Relaxed structures: YZrSb2

In YZrSb2, a fraction x of the Sb atoms was replaced by As. Every composition used one cell of 12 atoms with 6 of these sites, and the atoms and the lattice relaxed.

YZrSb2 (C2/m), relaxed in r2SCAN (our DFT code):
{"group": "C2/m", "cell": {"a": 7.332, "b": 4.231, "c": 7.414, "beta": 109.26}, "sites": [["Sb", "4i", 0.2454, 0, 0.7362], ["Y", "2a", 0, 0, 0], ["Zr", "2d", 0, 0.5, 0.5]]}

YZrSb2 (C2/m), relaxed in PBEsol (our DFT code):
{"group": "C2/m", "cell": {"a": 7.231, "b": 4.171, "c": 7.328, "beta": 109.21}, "sites": [["Sb", "4i", 0.2455, 0, 0.7366], ["Y", "2a", 0, 0, 0], ["Zr", "2d", 0, 0.5, 0.5]]}

YZrSb2 (C2/m), relaxed in vdW-DF3-opt1 (Quantum ESPRESSO):
{"group": "C2/m", "cell": {"a": 7.256, "b": 4.186, "c": 7.346, "beta": 109.23}, "sites": [["Sb", "4i", 0.2456, 0, 0.737], ["Y", "2a", 0, 0, 0], ["Zr", "2d", 0, 0.5, 0.5]]}

YZrSb2 (C2/m), relaxed in HSE06 (our DFT code):
{"group": "C2/m", "cell": {"a": 7.286, "b": 4.206, "c": 7.392, "beta": 109.21}, "sites": [["Sb", "4i", 0.2452, 0, 0.7358], ["Y", "2a", 0, 0, 0], ["Zr", "2d", 0, 0.5, 0.5]]}

YZrSb2 (C2/m), relaxed in HSE12 (our DFT code):
{"group": "C2/m", "cell": {"a": 7.28, "b": 4.203, "c": 7.389, "beta": 109.2}, "sites": [["Sb", "4i", 0.2452, 0, 0.7357], ["Y", "2a", 0, 0, 0], ["Zr", "2d", 0, 0.5, 0.5]]}

Y3Zr3Sb5As (Cm), relaxed in PBEsol (our DFT code):
{"group": "Cm", "cell": {"a": 7.178, "b": 12.376, "c": 7.238, "beta": 109.22}, "sites": [["As", "2a", 0.2543, 0.5, 0.2585], ["Sb", "2a", 0.2509, 0, 0.735], ["Sb", "4b", 0.2424, 0.3254, 0.7363], ["Sb", "4b", 0.2547, 0.1642, 0.2664], ["Y", "2a", 0.4881, 0.5, 0.0008], ["Y", "4b", 0.0105, 0.3389, 0.0135], ["Zr", "2a", 0.024, 0.5, 0.4947], ["Zr", "4b", 0.4837, 0.3442, 0.4893]]}

Y3Zr3Sb5As (Cm), relaxed in HSE12 (our DFT code):
{"group": "Cm", "cell": {"a": 7.231, "b": 12.475, "c": 7.295, "beta": 109.27}, "sites": [["As", "2a", 0.2542, 0.5, 0.2598], ["Sb", "2a", 0.2503, 0, 0.7346], ["Sb", "4b", 0.2424, 0.3263, 0.7352], ["Sb", "4b", 0.2551, 0.1648, 0.2669], ["Y", "2a", 0.4891, 0.5, 0.0021], ["Y", "4b", 0.0098, 0.3387, 0.0124], ["Zr", "2a", 0.0227, 0.5, 0.4943], ["Zr", "4b", 0.4845, 0.3446, 0.4901]]}

Y3Zr3Sb2As4 (P-1), relaxed in PBEsol (our DFT code):
{"group": "P-1", "cell": {"a": 6.928, "b": 6.943, "c": 6.978, "alpha": 99.66, "beta": 99.39, "gamma": 119.6}, "sites": [["As", "2i", 0.0753, 0.9071, 0.7385], ["As", "2i", 0.2608, 0.7456, 0.262], ["Sb", "2i", 0.4221, 0.5734, 0.7306], ["Y", "1d", 0.5, 0, 0], ["Y", "2i", 0.1425, 0.3206, 0.9913], ["Zr", "1g", 0, 0.5, 0.5], ["Zr", "2i", 0.3109, 0.1238, 0.4968]]}

Y3Zr3Sb2As4 (P-1), relaxed in vdW-DF3-opt1 (Quantum ESPRESSO):
{"group": "P-1", "cell": {"a": 6.958, "b": 6.971, "c": 7.006, "alpha": 99.65, "beta": 99.42, "gamma": 119.66}, "sites": [["As", "2i", 0.0761, 0.9081, 0.7385], ["As", "2i", 0.2602, 0.7464, 0.2617], ["Sb", "2i", 0.4211, 0.5738, 0.7321], ["Y", "1d", 0.5, 0, 0], ["Y", "2i", 0.143, 0.321, 0.9926], ["Zr", "1g", 0, 0.5, 0.5], ["Zr", "2i", 0.3122, 0.126, 0.4969]]}

Y3Zr3Sb2As4 (P-1), relaxed in HSE06 (our DFT code):
{"group": "P-1", "cell": {"a": 6.989, "b": 7.002, "c": 7.039, "alpha": 99.67, "beta": 99.39, "gamma": 119.72}, "sites": [["As", "2i", 0.0752, 0.9078, 0.7374], ["As", "2i", 0.2601, 0.7472, 0.2625], ["Sb", "2i", 0.4207, 0.5735, 0.7302], ["Y", "1d", 0.5, 0, 0], ["Y", "2i", 0.1444, 0.3221, 0.9936], ["Zr", "1g", 0, 0.5, 0.5], ["Zr", "2i", 0.312, 0.1246, 0.4976]]}

Y3Zr3Sb2As4 (P-1), relaxed in HSE12 (our DFT code):
{"group": "P-1", "cell": {"a": 6.985, "b": 6.997, "c": 7.036, "alpha": 99.67, "beta": 99.39, "gamma": 119.73}, "sites": [["As", "2i", 0.0752, 0.908, 0.7374], ["As", "2i", 0.2601, 0.7474, 0.2625], ["Sb", "2i", 0.4206, 0.5735, 0.7301], ["Y", "1d", 0.5, 0, 0], ["Y", "2i", 0.1448, 0.3224, 0.9939], ["Zr", "1g", 0, 0.5, 0.5], ["Zr", "2i", 0.3119, 0.1244, 0.4977]]}

Y3Zr3SbAs5 (Cm), relaxed in PBEsol (our DFT code):
{"group": "Cm", "cell": {"a": 6.869, "b": 11.868, "c": 6.933, "beta": 109.3}, "sites": [["As", "2a", 0.4085, 0.5, 0.7364], ["As", "4b", 0.4138, 0.1611, 0.7365], ["As", "4b", 0.4212, 0.3323, 0.2626], ["Sb", "2a", 0.4218, 0, 0.2671], ["Y", "2a", 0.1759, 0.5, 0.9961], ["Y", "4b", 0.1584, 0.1719, 0.9907], ["Zr", "2a", 0.1489, 0, 0.5051], ["Zr", "4b", 0.179, 0.3238, 0.5078]]}

Y3Zr3SbAs5 (Cm), relaxed in HSE12 (our DFT code):
{"group": "Cm", "cell": {"a": 6.916, "b": 11.958, "c": 6.985, "beta": 109.31}, "sites": [["As", "2a", 0.4246, 0, 0.2644], ["As", "4b", 0.4119, 0.1675, 0.7364], ["As", "4b", 0.4199, 0.3382, 0.264], ["Sb", "2a", 0.411, 0.5, 0.7325], ["Y", "2a", 0.1582, 0.5, 0.005], ["Y", "4b", 0.1745, 0.1717, 0.0086], ["Zr", "2a", 0.1836, 0, 0.4948], ["Zr", "4b", 0.155, 0.3238, 0.4927]]}

YZrAs2 (C2/m), relaxed in r2SCAN (our DFT code):
{"group": "C2/m", "cell": {"a": 6.865, "b": 3.963, "c": 6.928, "beta": 109.3}, "sites": [["As", "4i", 0.2453, 0, 0.7361], ["Y", "2a", 0, 0, 0], ["Zr", "2d", 0, 0.5, 0.5]]}

YZrAs2 (C2/m), relaxed in PBEsol (our DFT code):
{"group": "C2/m", "cell": {"a": 6.784, "b": 3.915, "c": 6.853, "beta": 109.29}, "sites": [["As", "4i", 0.2454, 0, 0.7365], ["Y", "2a", 0, 0, 0], ["Zr", "2d", 0, 0.5, 0.5]]}

YZrAs2 (C2/m), relaxed in HSE06 (our DFT code):
{"group": "C2/m", "cell": {"a": 6.834, "b": 3.945, "c": 6.908, "beta": 109.26}, "sites": [["As", "4i", 0.2452, 0, 0.7358], ["Y", "2a", 0, 0, 0], ["Zr", "2d", 0, 0.5, 0.5]]}

YZrAs2 (C2/m), relaxed in HSE12 (our DFT code):
{"group": "C2/m", "cell": {"a": 6.828, "b": 3.942, "c": 6.904, "beta": 109.25}, "sites": [["As", "4i", 0.2452, 0, 0.7358], ["Y", "2a", 0, 0, 0], ["Zr", "2d", 0, 0.5, 0.5]]}
